Computed properties of Zn2C2Co3Ni3 (R-3m)

This crystal was derived from MgCNi3 (Pm-3m) by replacing Mg by Zn, then making a 1 + 1 superlattice of Ni and Co (111) planes.

VASP relaxed the cell in PBE, with PBE PAW potentials (C, Co, Ni, Zn), a 520 eV cutoff, Gaussian smearing of 0.1 eV. That geometry also served for r2SCAN (Quantum ESPRESSO). A copy was also relaxed with the machine-learned potential SevenNet-0 and PBEsol (Quantum ESPRESSO).

Computing times, on virtual CPUs of a shared server
Method | k-points | One run
PBE (VASP) | 8×8×8 | not given
PBEsol (Quantum ESPRESSO) | 8×8×8 | 3.1 min on 8 CPUs
r2SCAN (Quantum ESPRESSO) | 8×8×8 | 12 min on 16 CPUs
SevenNet-0 | n/a | under 1 s on 1 CPU
One run is the wall time to compute the 10-atom cell from scratch, at fixed geometry with those k-points, plus any analysis of its bands, orbitals and charges, which differs between methods.

The density of states is a broadened average over interpolated bands, and can be 20% or more from the value at the Fermi level itself. The properties listed below are for a state with no moment on Co or Ni. The formation energy's elemental references include diamond-cubic C.

data_Zn2C2Co3Ni3
_symmetry_space_group_name_H-M 'R-3m'
_symmetry_Int_Tables_number 166
_cell_length_a 5.306
_cell_length_b 5.306
_cell_length_c 12.972
_cell_angle_alpha 90
_cell_angle_beta 90
_cell_angle_gamma 120
loop_
_atom_site_label
_atom_site_fract_x
_atom_site_fract_y
_atom_site_fract_z
C1 0 0 0.252
Zn1 0 0 0
Zn2 0 0 0.5
Co1 0 0.5 0
Ni1 0 0.5 0.5

At 0 K, SevenNet-0 finds no imaginary vibration in a supercell of 80 atoms.

Property | Method and value
Formation energy (eV/atom) | PBE gives −0.067, SevenNet-0 gives −0.096, PBEsol gives −0.073
Volume per atom (Å³) | PBE gives 10.54, SevenNet-0 gives 10.63, PBEsol gives 10.11
Bulk modulus (GPa) | SevenNet-0 gives 200
Density of states within 0.4 eV of E_F (states/eV per atom) | PBE gives 0.78, r2SCAN gives 0.68, PBEsol gives 0.70

It has no band gap in PBE, and the states at the Fermi level are mainly Co d and Ni d.